Relaxed structures: La2NiSn

In La2NiSn, every Ni atom was replaced by Fe or Co. Each began in the structure of La2NiSn, and the atoms and the lattice relaxed within its symmetry.

La2NiSn (Pnma), relaxed in PBEsol:
{"group": "Pnma", "cell": {"a": 8.311, "b": 4.5, "c": 11.476}, "sites": [["La", "4c", 0.0478, 0.25, 0.8032], ["La", "4c", 0.2157, 0.75, 0.5485], ["Ni", "4c", 0.0709, 0.75, 0.9755], ["Sn", "4c", 0.1651, 0.25, 0.3379]]}
